Relaxed structures: In4GaAlSb6

One point defect at a time was put into In4GaAlSb6: In vacancy (site 1 of 4); Sb vacancy (site 4 of 6). The perfect cell has 36 atoms. Its lattice was held, and the atoms relaxed.

In4GaAlSb6 (P3m1), relaxed in r2SCAN:
{"group": "P3m1", "cell": {"a": 4.543, "c": 22.265}, "sites": [["Al", "1c", "2/3", "1/3", 0.1665], ["Ga", "1c", "2/3", "1/3", 0.6664], ["In", "1a", 0, 0, 0.0028], ["In", "1a", 0, 0, 0.5033], ["In", "1b", "1/3", "2/3", 0.3314], ["In", "1b", "1/3", "2/3", 0.8307], ["Sb", "1a", 0, 0, 0.1304], ["Sb", "1a", 0, 0, 0.6306], ["Sb", "1b", "1/3", "2/3", 0.4582], ["Sb", "1b", "1/3", "2/3", 0.9577], ["Sb", "1c", "2/3", "1/3", 0.2863], ["Sb", "1c", "2/3", "1/3", 0.7858]]}

In4GaAlSb6 (P3m1), relaxed in PBEsol:
{"group": "P3m1", "cell": {"a": 4.521, "c": 22.151}, "sites": [["Al", "1c", "2/3", "1/3", 0.1663], ["Ga", "1c", "2/3", "1/3", 0.6661], ["In", "1a", 0, 0, 0.0029], ["In", "1a", 0, 0, 0.5034], ["In", "1b", "1/3", "2/3", 0.3315], ["In", "1b", "1/3", "2/3", 0.8308], ["Sb", "1a", 0, 0, 0.1304], ["Sb", "1a", 0, 0, 0.6307], ["Sb", "1b", "1/3", "2/3", 0.4582], ["Sb", "1b", "1/3", "2/3", 0.9577], ["Sb", "1c", "2/3", "1/3", 0.2864], ["Sb", "1c", "2/3", "1/3", 0.7858]]}

A neutral In vacancy (site 1 of 4) in In4GaAlSb6 (P3m1), 36-atom cell, relaxed in r2SCAN:
{"group": "P31m", "cell": {"a": 7.869, "c": 22.265}, "sites": [["Al", "3c", 0, 0.3285, 0.8391], ["Ga", "3c", 0, 0.335, 0.3304], ["In", "1a", 0, 0, 0.4961], ["In", "2b", "1/3", "2/3", 0.0029], ["In", "2b", "1/3", "2/3", 0.4968], ["In", "3c", 0, 0.6663, 0.6713], ["In", "3c", 0, 0.6677, 0.1622], ["Sb", "1a", 0, 0, 0.3674], ["Sb", "1a", 0, 0, 0.8795], ["Sb", "2b", "1/3", "2/3", 0.3684], ["Sb", "2b", "1/3", "2/3", 0.8731], ["Sb", "3c", 0, 0.3319, 0.7173], ["Sb", "3c", 0, 0.3334, 0.2103], ["Sb", "3c", 0, 0.6669, 0.543], ["Sb", "3c", 0, 0.7152, 0.0356]]}

A neutral In vacancy (site 1 of 4) in In4GaAlSb6 (P3m1), 36-atom cell, relaxed in PBEsol:
{"group": "P31m", "cell": {"a": 7.831, "c": 22.151}, "sites": [["Al", "3c", 0, 0.3259, 0.8411], ["Ga", "3c", 0, 0.3352, 0.3299], ["In", "1a", 0, 0, 0.4952], ["In", "2b", "1/3", "2/3", 0.004], ["In", "2b", "1/3", "2/3", 0.4959], ["In", "3c", 0, 0.666, 0.6717], ["In", "3c", 0, 0.6682, 0.1603], ["Sb", "1a", 0, 0, 0.3661], ["Sb", "1a", 0, 0, 0.8863], ["Sb", "2b", "1/3", "2/3", 0.3674], ["Sb", "2b", "1/3", "2/3", 0.8739], ["Sb", "3c", 0, 0.3314, 0.7186], ["Sb", "3c", 0, 0.3337, 0.2091], ["Sb", "3c", 0, 0.6668, 0.5433], ["Sb", "3c", 0, 0.7256, 0.0334]]}

A neutral Sb vacancy (site 4 of 6) in In4GaAlSb6 (P3m1), 36-atom cell, relaxed in r2SCAN:
{"group": "P31m", "cell": {"a": 7.869, "c": 22.265}, "sites": [["Al", "3c", 0, 0.335, 0.8342], ["Ga", "3c", 0, 0.3409, 0.3435], ["In", "1a", 0, 0, 0.3697], ["In", "1a", 0, 0, 0.9991], ["In", "2b", "1/3", "2/3", 0.0005], ["In", "2b", "1/3", "2/3", 0.5089], ["In", "3c", 0, 0.6697, 0.1747], ["In", "3c", 0, 0.6699, 0.6648], ["Sb", "1a", 0, 0, 0.8707], ["Sb", "2b", "1/3", "2/3", 0.3794], ["Sb", "2b", "1/3", "2/3", 0.8724], ["Sb", "3c", 0, 0.3346, 0.2228], ["Sb", "3c", 0, 0.3355, 0.714], ["Sb", "3c", 0, 0.6674, 0.0469], ["Sb", "3c", 0, 0.7158, 0.5387]]}

A neutral Sb vacancy (site 4 of 6) in In4GaAlSb6 (P3m1), 36-atom cell, relaxed in PBEsol:
{"group": "P31m", "cell": {"a": 7.831, "c": 22.151}, "sites": [["Al", "3c", 0, 0.3355, 0.8332], ["Ga", "3c", 0, 0.3391, 0.3452], ["In", "1a", 0, 0, 0.3775], ["In", "1a", 0, 0, 0.9986], ["In", "2b", "1/3", "2/3", 0.0003], ["In", "2b", "1/3", "2/3", 0.5099], ["In", "3c", 0, 0.6697, 0.1754], ["In", "3c", 0, 0.6717, 0.6627], ["Sb", "1a", 0, 0, 0.8698], ["Sb", "2b", "1/3", "2/3", 0.3804], ["Sb", "2b", "1/3", "2/3", 0.8719], ["Sb", "3c", 0, 0.3341, 0.2242], ["Sb", "3c", 0, 0.3369, 0.7123], ["Sb", "3c", 0, 0.6675, 0.0472], ["Sb", "3c", 0, 0.7255, 0.5363]]}
